Relaxed structures: KScSTe

Films of KScSTe with (11-20) faces were cut to different thicknesses. Each has the bulk's composition, and bare surfaces. Indices refer to the conventional cell of the ordered crystal (R3m). The in-plane lattice was held at the bulk's, and all atoms relaxed.

The (11-20) surface of KScSTe (R3m), 4.1 Å film, relaxed in PBE (Quantum ESPRESSO):
8
Lattice="8.1447 0.0013 0 -2.0114 6.7137 0 0 0 15.0272" pbc="T T F"
Te -0.468 2.75 6.05
K 4.443 5.585 6.277
S 3.561 0.221 6.624
Sc 1.663 1.516 7.457
Sc 0.657 4.873 7.57
S 2.556 3.578 8.403
K 5.449 2.228 8.75
Te -1.474 6.107 8.977

The (11-20) surface of KScSTe (R3m), 6.1 Å film, relaxed in PBE (Quantum ESPRESSO):
12
Lattice="8.1447 0.0013 0 -2.0114 6.7137 0 0 0 17.0545" pbc="T T F"
K 4.195 5.167 5.972
Te -0.284 3.314 6.066
S 3.544 0.026 6.661
Sc 1.705 1.599 6.891
K 5.594 1.879 8.527
S 2.682 3.268 8.527
Sc 0.795 5.107 8.527
Te -1.801 6.465 8.527
Sc 1.705 1.599 10.164
S 3.544 0.026 10.393
Te -0.284 3.314 10.988
K 4.195 5.167 11.083

The (11-20) surface of KScSTe (R3m), 8.1 Å film, relaxed in PBE (Quantum ESPRESSO):
16
Lattice="8.1447 0.0013 0 -2.0114 6.7137 0 0 0 19.0817" pbc="T T F"
Te -0.256 3.316 6.025
K 4.316 5.157 6.074
S 3.515 0.053 6.587
Sc 1.711 1.657 7.092
K 5.474 1.764 8.215
Sc 0.727 5.042 8.224
Te -1.742 6.575 8.605
S 2.643 3.294 8.664
S 1.638 6.651 10.418
Te -0.736 3.218 10.477
Sc 1.732 1.685 10.858
K 4.469 5.121 10.866
Sc 0.705 5.014 11.99
S 2.509 3.409 12.494
K 5.322 1.801 13.008
Te -1.261 6.673 13.057
